Relaxed structures: In2Al3BN6

In In2Al3BN6, every In atom was replaced by Sc or Ga. Each began in the structure of In2Al3BN6, and the atoms and the lattice relaxed within its symmetry.

Ga2Al3BN6 (P3m1), held on the lattice of In2Al3BN6, relaxed in PBE (ABINIT):
{"group": "P3m1", "cell": {"a": 3.189, "c": 15.803}, "sites": [["Al", "1b", "1/3", "2/3", 0.3356], ["Al", "1b", "1/3", "2/3", 0.9973], ["Al", "1c", "2/3", "1/3", 0.1666], ["B", "1b", "1/3", "2/3", 0.6778], ["Ga", "1c", "2/3", "1/3", 0.5099], ["Ga", "1c", "2/3", "1/3", 0.8236], ["N", "1b", "1/3", "2/3", 0.123], ["N", "1b", "1/3", "2/3", 0.461], ["N", "1b", "1/3", "2/3", 0.7765], ["N", "1c", "2/3", "1/3", 0.2922], ["N", "1c", "2/3", "1/3", 0.6419], ["N", "1c", "2/3", "1/3", 0.9547]]}
